Relaxed structures: Hf2WAl3

A uniaxial stress strained Hf2WAl3 along [0001]. Positive strain is tensile. Indices refer to the conventional cell of the ordered crystal (R-3m). On the cubic axes of the simpler crystal in which Al and W aren't told apart, [0001] is of the type <111>. The atoms and the rest of the lattice relaxed, so that the only stress is the imposed one.

Hf2WAl3 (R-3m), relaxed in AM05 (VASP):
{"group": "R-3m", "cell": {"a": 5.228, "c": 13.031}, "sites": [["Al", "9d", 0, 0.5, 0.5], ["Hf", "6c", 0, 0, 0.3706], ["W", "3a", 0, 0, 0]]}

Hf2WAl3 (R-3m), relaxed in SG4 (VASP):
{"group": "R-3m", "cell": {"a": 5.238, "c": 13.054}, "sites": [["Al", "9d", 0, 0.5, 0.5], ["Hf", "6c", 0, 0, 0.3705], ["W", "3a", 0, 0, 0]]}

Hf2WAl3 (R-3m), -1.5% uniaxial strain along [0001], relaxed in r2SCAN (our DFT code):
{"group": "R-3m", "cell": {"a": 5.279, "c": 12.903}, "sites": [["Al", "9d", 0, 0.5, 0.5], ["Hf", "6c", 0, 0, 0.3711], ["W", "3a", 0, 0, 0]]}

Hf2WAl3 (R-3m), -1.5% uniaxial strain along [0001], relaxed in PBEsol (our DFT code):
{"group": "R-3m", "cell": {"a": 5.259, "c": 12.841}, "sites": [["Al", "9d", 0, 0.5, 0.5], ["Hf", "6c", 0, 0, 0.3707], ["W", "3a", 0, 0, 0]]}

Hf2WAl3 (R-3m), -1.5% uniaxial strain along [0001], relaxed in AM05 (VASP):
{"group": "R-3m", "cell": {"a": 5.25, "c": 12.835}, "sites": [["Al", "9d", 0, 0.5, 0.5], ["Hf", "6c", 0, 0, 0.3708], ["W", "3a", 0, 0, 0]]}

Hf2WAl3 (R-3m), -1.5% uniaxial strain along [0001], relaxed in SG4 (VASP):
{"group": "R-3m", "cell": {"a": 5.259, "c": 12.858}, "sites": [["Al", "9d", 0, 0.5, 0.5], ["Hf", "6c", 0, 0, 0.3707], ["W", "3a", 0, 0, 0]]}

Hf2WAl3 (R-3m), -1.5% uniaxial strain along [0001], relaxed in r2SCAN+SOC (our DFT code):
{"group": "R-3m", "cell": {"a": 5.277, "c": 12.892}, "sites": [["Al", "9d", 0, 0.5, 0.5], ["Hf", "6c", 0, 0, 0.3711], ["W", "3a", 0, 0, 0]]}

Hf2WAl3 (R-3m), -1.5% uniaxial strain along [0001], relaxed in HSE06 (our DFT code):
{"group": "R-3m", "cell": {"a": 5.29, "c": 12.888}, "sites": [["Al", "9d", 0, 0.5, 0.5], ["Hf", "6c", 0, 0, 0.3712], ["W", "3a", 0, 0, 0]]}

Hf2WAl3 (R-3m), +1.5% uniaxial strain along [0001], relaxed in r2SCAN (our DFT code):
{"group": "R-3m", "cell": {"a": 5.238, "c": 13.296}, "sites": [["Al", "9d", 0, 0.5, 0.5], ["Hf", "6c", 0, 0, 0.3709], ["W", "3a", 0, 0, 0]]}

Hf2WAl3 (R-3m), +1.5% uniaxial strain along [0001], relaxed in PBEsol (our DFT code):
{"group": "R-3m", "cell": {"a": 5.217, "c": 13.232}, "sites": [["Al", "9d", 0, 0.5, 0.5], ["Hf", "6c", 0, 0, 0.3703], ["W", "3a", 0, 0, 0]]}

Hf2WAl3 (R-3m), +1.5% uniaxial strain along [0001], relaxed in AM05 (VASP):
{"group": "R-3m", "cell": {"a": 5.208, "c": 13.226}, "sites": [["Al", "9d", 0, 0.5, 0.5], ["Hf", "6c", 0, 0, 0.3703], ["W", "3a", 0, 0, 0]]}

Hf2WAl3 (R-3m), +1.5% uniaxial strain along [0001], relaxed in SG4 (VASP):
{"group": "R-3m", "cell": {"a": 5.218, "c": 13.25}, "sites": [["Al", "9d", 0, 0.5, 0.5], ["Hf", "6c", 0, 0, 0.3703], ["W", "3a", 0, 0, 0]]}

Hf2WAl3 (R-3m), +1.5% uniaxial strain along [0001], relaxed in r2SCAN+SOC (our DFT code):
{"group": "R-3m", "cell": {"a": 5.237, "c": 13.285}, "sites": [["Al", "9d", 0, 0.5, 0.5], ["Hf", "6c", 0, 0, 0.3709], ["W", "3a", 0, 0, 0]]}

Hf2WAl3 (R-3m), +1.5% uniaxial strain along [0001], relaxed in HSE06 (our DFT code):
{"group": "R-3m", "cell": {"a": 5.25, "c": 13.281}, "sites": [["Al", "9d", 0, 0.5, 0.5], ["Hf", "6c", 0, 0, 0.3708], ["W", "3a", 0, 0, 0]]}

Hf2WAl3 (R-3m), +3% uniaxial strain along [0001], relaxed in r2SCAN (our DFT code):
{"group": "R-3m", "cell": {"a": 5.22, "c": 13.493}, "sites": [["Al", "9d", 0, 0.5, 0.5], ["Hf", "6c", 0, 0, 0.3707], ["W", "3a", 0, 0, 0]]}

Hf2WAl3 (R-3m), +3% uniaxial strain along [0001], relaxed in PBEsol (our DFT code):
{"group": "R-3m", "cell": {"a": 5.199, "c": 13.428}, "sites": [["Al", "9d", 0, 0.5, 0.5], ["Hf", "6c", 0, 0, 0.37], ["W", "3a", 0, 0, 0]]}

Hf2WAl3 (R-3m), +3% uniaxial strain along [0001], relaxed in AM05 (VASP):
{"group": "R-3m", "cell": {"a": 5.19, "c": 13.422}, "sites": [["Al", "9d", 0, 0.5, 0.5], ["Hf", "6c", 0, 0, 0.37], ["W", "3a", 0, 0, 0]]}

Hf2WAl3 (R-3m), +3% uniaxial strain along [0001], relaxed in SG4 (VASP):
{"group": "R-3m", "cell": {"a": 5.2, "c": 13.446}, "sites": [["Al", "9d", 0, 0.5, 0.5], ["Hf", "6c", 0, 0, 0.37], ["W", "3a", 0, 0, 0]]}

Hf2WAl3 (R-3m), +3% uniaxial strain along [0001], relaxed in r2SCAN+SOC (our DFT code):
{"group": "R-3m", "cell": {"a": 5.219, "c": 13.481}, "sites": [["Al", "9d", 0, 0.5, 0.5], ["Hf", "6c", 0, 0, 0.3707], ["W", "3a", 0, 0, 0]]}

Hf2WAl3 (R-3m), +3% uniaxial strain along [0001], relaxed in HSE06 (our DFT code):
{"group": "R-3m", "cell": {"a": 5.232, "c": 13.477}, "sites": [["Al", "9d", 0, 0.5, 0.5], ["Hf", "6c", 0, 0, 0.3706], ["W", "3a", 0, 0, 0]]}

Hf2WAl3 (R-3m), +3% uniaxial strain along [0001], relaxed in HISS (our DFT code):
{"group": "R-3m", "cell": {"a": 5.22, "c": 13.453}, "sites": [["Al", "9d", 0, 0.5, 0.5], ["Hf", "6c", 0, 0, 0.3709], ["W", "3a", 0, 0, 0]]}

Hf2WAl3 (R-3m), +3% uniaxial strain along [0001], other dimensions held, relaxed in r2SCAN (our DFT code):
{"group": "R-3m", "cell": {"a": 5.258, "c": 13.493}, "sites": [["Al", "9d", 0, 0.5, 0.5], ["Hf", "6c", 0, 0, 0.3705], ["W", "3a", 0, 0, 0]]}

Hf2WAl3 (R-3m), +3% uniaxial strain along [0001], other dimensions held, relaxed in PBEsol (our DFT code):
{"group": "R-3m", "cell": {"a": 5.238, "c": 13.428}, "sites": [["Al", "9d", 0, 0.5, 0.5], ["Hf", "6c", 0, 0, 0.3698], ["W", "3a", 0, 0, 0]]}

Hf2WAl3 (R-3m), +3% uniaxial strain along [0001], other dimensions held, relaxed in AM05 (VASP):
{"group": "R-3m", "cell": {"a": 5.228, "c": 13.422}, "sites": [["Al", "9d", 0, 0.5, 0.5], ["Hf", "6c", 0, 0, 0.3698], ["W", "3a", 0, 0, 0]]}

Hf2WAl3 (R-3m), +3% uniaxial strain along [0001], other dimensions held, relaxed in SG4 (VASP):
{"group": "R-3m", "cell": {"a": 5.238, "c": 13.446}, "sites": [["Al", "9d", 0, 0.5, 0.5], ["Hf", "6c", 0, 0, 0.3698], ["W", "3a", 0, 0, 0]]}

Hf2WAl3 (R-3m), +3% uniaxial strain along [0001], other dimensions held, relaxed in r2SCAN+SOC (our DFT code):
{"group": "R-3m", "cell": {"a": 5.256, "c": 13.481}, "sites": [["Al", "9d", 0, 0.5, 0.5], ["Hf", "6c", 0, 0, 0.3705], ["W", "3a", 0, 0, 0]]}

Hf2WAl3 (R-3m), +3% uniaxial strain along [0001], other dimensions held, relaxed in HSE06 (our DFT code):
{"group": "R-3m", "cell": {"a": 5.269, "c": 13.477}, "sites": [["Al", "9d", 0, 0.5, 0.5], ["Hf", "6c", 0, 0, 0.3704], ["W", "3a", 0, 0, 0]]}
